Relaxed structures: TaNb4CN4

Hydrostatic pressure was applied to TaNb4CN4. The atoms and the lattice relaxed at each pressure.

TaNb4CN4 (Amm2), relaxed in rev-vdW-DF2 (CP2K):
{"group": "Amm2", "cell": {"a": 2.882, "b": 2.977, "c": 25.777}, "sites": [["C", "2a", 0, 0, 0.0677], ["N", "2a", 0, 0, 0.2655], ["N", "2a", 0, 0, 0.465], ["N", "2a", 0, 0, 0.6695], ["N", "2a", 0, 0, 0.8659], ["Nb", "2b", 0.5, 0, 0.1342], ["Nb", "2b", 0.5, 0, 0.333], ["Nb", "2b", 0.5, 0, 0.5334], ["Nb", "2b", 0.5, 0, 0.9323], ["Ta", "2b", 0.5, 0, 0.7335]]}

TaNb4CN4 (Amm2), at 4 GPa, relaxed in r2SCAN (VASP):
{"group": "Amm2", "cell": {"a": 2.862, "b": 2.958, "c": 25.6}, "sites": [["C", "2a", 0, 0, 0.0675], ["N", "2a", 0, 0, 0.2662], ["N", "2a", 0, 0, 0.4648], ["N", "2a", 0, 0, 0.6689], ["N", "2a", 0, 0, 0.8661], ["Nb", "2b", 0.5, 0, 0.134], ["Nb", "2b", 0.5, 0, 0.3332], ["Nb", "2b", 0.5, 0, 0.5333], ["Nb", "2b", 0.5, 0, 0.9324], ["Ta", "2b", 0.5, 0, 0.7336]]}

TaNb4CN4 (Amm2), at 4 GPa, relaxed in PBE (VASP):
{"group": "Amm2", "cell": {"a": 2.869, "b": 2.964, "c": 25.647}, "sites": [["C", "2a", 0, 0, 0.0675], ["N", "2a", 0, 0, 0.2663], ["N", "2a", 0, 0, 0.4649], ["N", "2a", 0, 0, 0.6687], ["N", "2a", 0, 0, 0.8661], ["Nb", "2b", 0.5, 0, 0.1339], ["Nb", "2b", 0.5, 0, 0.3333], ["Nb", "2b", 0.5, 0, 0.5334], ["Nb", "2b", 0.5, 0, 0.9325], ["Ta", "2b", 0.5, 0, 0.7336]]}

TaNb4CN4 (Amm2), at 4 GPa, relaxed in rev-vdW-DF2 (CP2K):
{"group": "Amm2", "cell": {"a": 2.872, "b": 2.963, "c": 25.661}, "sites": [["C", "2a", 0, 0, 0.0676], ["N", "2a", 0, 0, 0.2655], ["N", "2a", 0, 0, 0.465], ["N", "2a", 0, 0, 0.6695], ["N", "2a", 0, 0, 0.8659], ["Nb", "2b", 0.5, 0, 0.1342], ["Nb", "2b", 0.5, 0, 0.333], ["Nb", "2b", 0.5, 0, 0.5334], ["Nb", "2b", 0.5, 0, 0.9324], ["Ta", "2b", 0.5, 0, 0.7335]]}

TaNb4CN4 (Amm2), at 8 GPa, relaxed in r2SCAN (VASP):
{"group": "Amm2", "cell": {"a": 2.853, "b": 2.946, "c": 25.493}, "sites": [["C", "2a", 0, 0, 0.0674], ["N", "2a", 0, 0, 0.2662], ["N", "2a", 0, 0, 0.4649], ["N", "2a", 0, 0, 0.6689], ["N", "2a", 0, 0, 0.8661], ["Nb", "2b", 0.5, 0, 0.134], ["Nb", "2b", 0.5, 0, 0.3332], ["Nb", "2b", 0.5, 0, 0.5333], ["Nb", "2b", 0.5, 0, 0.9324], ["Ta", "2b", 0.5, 0, 0.7336]]}

TaNb4CN4 (Amm2), at 8 GPa, relaxed in PBE (VASP):
{"group": "Amm2", "cell": {"a": 2.859, "b": 2.952, "c": 25.534}, "sites": [["C", "2a", 0, 0, 0.0674], ["N", "2a", 0, 0, 0.2663], ["N", "2a", 0, 0, 0.465], ["N", "2a", 0, 0, 0.6686], ["N", "2a", 0, 0, 0.8661], ["Nb", "2b", 0.5, 0, 0.1338], ["Nb", "2b", 0.5, 0, 0.3333], ["Nb", "2b", 0.5, 0, 0.5333], ["Nb", "2b", 0.5, 0, 0.9325], ["Ta", "2b", 0.5, 0, 0.7336]]}

TaNb4CN4 (Amm2), at 8 GPa, relaxed in rev-vdW-DF2 (CP2K):
{"group": "Amm2", "cell": {"a": 2.862, "b": 2.951, "c": 25.551}, "sites": [["C", "2a", 0, 0, 0.0676], ["N", "2a", 0, 0, 0.2655], ["N", "2a", 0, 0, 0.465], ["N", "2a", 0, 0, 0.6694], ["N", "2a", 0, 0, 0.8659], ["Nb", "2b", 0.5, 0, 0.1341], ["Nb", "2b", 0.5, 0, 0.333], ["Nb", "2b", 0.5, 0, 0.5334], ["Nb", "2b", 0.5, 0, 0.9324], ["Ta", "2b", 0.5, 0, 0.7335]]}

TaNb4CN4 (Amm2), at 12 GPa, relaxed in r2SCAN (VASP):
{"group": "Amm2", "cell": {"a": 2.844, "b": 2.934, "c": 25.391}, "sites": [["C", "2a", 0, 0, 0.0674], ["N", "2a", 0, 0, 0.2662], ["N", "2a", 0, 0, 0.4649], ["N", "2a", 0, 0, 0.6688], ["N", "2a", 0, 0, 0.8661], ["Nb", "2b", 0.5, 0, 0.134], ["Nb", "2b", 0.5, 0, 0.3333], ["Nb", "2b", 0.5, 0, 0.5333], ["Nb", "2b", 0.5, 0, 0.9324], ["Ta", "2b", 0.5, 0, 0.7336]]}

TaNb4CN4 (Amm2), at 12 GPa, relaxed in PBE (VASP):
{"group": "Amm2", "cell": {"a": 2.85, "b": 2.939, "c": 25.428}, "sites": [["C", "2a", 0, 0, 0.0674], ["N", "2a", 0, 0, 0.2663], ["N", "2a", 0, 0, 0.465], ["N", "2a", 0, 0, 0.6686], ["N", "2a", 0, 0, 0.8661], ["Nb", "2b", 0.5, 0, 0.1338], ["Nb", "2b", 0.5, 0, 0.3333], ["Nb", "2b", 0.5, 0, 0.5333], ["Nb", "2b", 0.5, 0, 0.9325], ["Ta", "2b", 0.5, 0, 0.7336]]}

TaNb4CN4 (Amm2), at 12 GPa, relaxed in rev-vdW-DF2 (CP2K):
{"group": "Amm2", "cell": {"a": 2.853, "b": 2.939, "c": 25.446}, "sites": [["C", "2a", 0, 0, 0.0676], ["N", "2a", 0, 0, 0.2655], ["N", "2a", 0, 0, 0.465], ["N", "2a", 0, 0, 0.6694], ["N", "2a", 0, 0, 0.8659], ["Nb", "2b", 0.5, 0, 0.1341], ["Nb", "2b", 0.5, 0, 0.333], ["Nb", "2b", 0.5, 0, 0.5333], ["Nb", "2b", 0.5, 0, 0.9324], ["Ta", "2b", 0.5, 0, 0.7336]]}
